Cubic Hf6SnSi from first principles

Hf6SnSi was built from V6WSi (Pm-3) by replacing V by Hf, then replacing W by Sn.

r2SCAN: meta-GGA DFT (our DFT code), gave the structure
HSE06: hybrid DFT (our DFT code), relaxed for itself
PBEsol: plane-wave DFT (our DFT code), relaxed for itself
RPA@r2SCAN: random-phase approximation (VASP), at the r2SCAN geometry

Computing times, on virtual CPUs of a shared AMD EPYC server
Method | k-points | One run
r2SCAN (our DFT code) | 7×7×7 | 36 s on 1 CPU
r2SCAN (VASP) | 7×7×7 | not given
PBEsol (our DFT code) | 7×7×7 | 29 s on 1 CPU
r2SCAN+rVV10 (VASP) | 7×7×7 | not given
MS-PBEl (VASP) | 7×7×7 | not given
HSE06 (our DFT code) | 6×6×6 | 57 s on 8 CPUs
RPA@r2SCAN (VASP) | n/a | not given
One run is the wall time to compute the 8-atom cell from scratch, at fixed geometry with those k-points, plus any analysis of its bands, orbitals and charges, which differs between methods. The RPA's time for a cell covers about twenty starts of its program, on the primitive cell and several k-meshes, which count as one run.

The RPA's numerical error is about 5 meV per atom in a crystal with a clear gap and 15 in one without, or at times three times that, so it doesn't resolve smaller differences. HSE06 tends to make a metal's bands too wide and its moments too large, so a GGA is often nearer to measurement. The density of states is a broadened average over interpolated bands, and can be 20% or more from the value at the Fermi level itself.

The crystal is cubic (Pm-3). Its primitive cell in extended XYZ format, in Å:
8
Lattice="5.4744 0 0 0 5.4744 0 0 0 5.4744" pbc="T T T"
Si 2.737 2.737 2.737
Hf 1.386 0 2.737
Hf 4.089 0 2.737
Hf 2.737 1.386 0
Hf 2.737 4.089 0
Hf 0 2.737 1.386
Hf 0 2.737 4.089
Sn 0 0 0

Property | r2SCAN | HSE06 | PBEsol | RPA@r2SCAN
Formation energy (eV/atom) | −0.219 | −0.185 | −0.262 | −0.181
Volume per atom (Å³) | 20.51 | 20.78 | 19.96 | n/a
Bulk modulus (GPa) | 119 | 118 | 122 | n/a
Density of states at E_F (states/eV per atom) | 1.12 | 0.93 | 1.18 | n/a
Shear modulus (GPa) | 50 | 47 | 49 | n/a
Debye temperature from elasticity (K) | 246 | 239 | 242 | n/a
Highest phonon at Γ (cm⁻¹) | n/a | n/a | 213 | n/a

It has no band gap in r2SCAN, and the states at the Fermi level are mainly Hf d. It has none in HSE06 either.

At 0 K, PBEsol finds no imaginary vibration at the zone centre.